Relaxed structures: Ba2ScTaO6

In Ba2ScTaO6, every Sc atom was replaced by In, Gd or Bi. Each began in the structure of Ba2ScTaO6, and the atoms and the lattice relaxed within its symmetry.

Ba2ScTaO6 (Fm-3m), relaxed in r2SCAN-L (VASP):
{"group": "Fm-3m", "cell": {"a": 8.246}, "sites": [["Ba", "8c", 0.25, 0.25, 0.25], ["O", "24e", 0, 0, 0.2569], ["Sc", "4a", 0, 0, 0], ["Ta", "4b", 0, 0, 0.5]]}

Ba2InTaO6 (Fm-3m), relaxed in r2SCAN-L (VASP):
{"group": "Fm-3m", "cell": {"a": 8.323}, "sites": [["Ba", "8c", 0.25, 0.25, 0.25], ["In", "4a", 0, 0, 0], ["O", "24e", 0, 0, 0.2602], ["Ta", "4b", 0, 0, 0.5]]}

Ba2GdTaO6 (Fm-3m), spin-polarized, relaxed in PBEsol (VASP):
{"group": "Fm-3m", "cell": {"a": 8.475}, "sites": [["Ba", "8c", 0.25, 0.25, 0.25], ["Gd", "4a", 0, 0, 0], ["O", "24e", 0, 0, 0.2651], ["Ta", "4b", 0, 0, 0.5]]}

Ba2GdTaO6 (Fm-3m), spin-polarized, relaxed in r2SCAN (our DFT code):
{"group": "Fm-3m", "cell": {"a": 8.52}, "sites": [["Ba", "8c", 0.25, 0.25, 0.25], ["Gd", "4a", 0, 0, 0], ["O", "24e", 0, 0, 0.2661], ["Ta", "4b", 0, 0, 0.5]]}

Ba2BiTaO6 (Fm-3m), unstable to distortion according to a learned potential, relaxed in r2SCAN-L (VASP):
{"group": "Fm-3m", "cell": {"a": 8.618}, "sites": [["Ba", "8c", 0.25, 0.25, 0.25], ["Bi", "4a", 0, 0, 0], ["O", "24e", 0, 0, 0.2688], ["Ta", "4b", 0, 0, 0.5]]}

Ba2GdTaO6 (Fm-3m), held on the lattice of Ba2ScTaO6, spin-polarized, relaxed in PBEsol (VASP):
{"group": "Fm-3m", "cell": {"a": 8.199}, "sites": [["Ba", "8c", 0.25, 0.25, 0.25], ["Gd", "4a", 0, 0, 0], ["O", "24e", 0, 0, 0.2631], ["Ta", "4b", 0, 0, 0.5]]}

Ba2GdTaO6 (Fm-3m), held on the lattice of Ba2ScTaO6, spin-polarized, relaxed in r2SCAN (our DFT code):
{"group": "Fm-3m", "cell": {"a": 8.237}, "sites": [["Ba", "8c", 0.25, 0.25, 0.25], ["Gd", "4a", 0, 0, 0], ["O", "24e", 0, 0, 0.264], ["Ta", "4b", 0, 0, 0.5]]}

Ba2GdTaO6 (Fm-3m), held on the lattice of Ba2ScTaO6, spin-polarized, relaxed in r2SCAN-L (VASP):
{"group": "Fm-3m", "cell": {"a": 8.246}, "sites": [["Ba", "8c", 0.25, 0.25, 0.25], ["Gd", "4a", 0, 0, 0], ["O", "24e", 0, 0, 0.2636], ["Ta", "4b", 0, 0, 0.5]]}
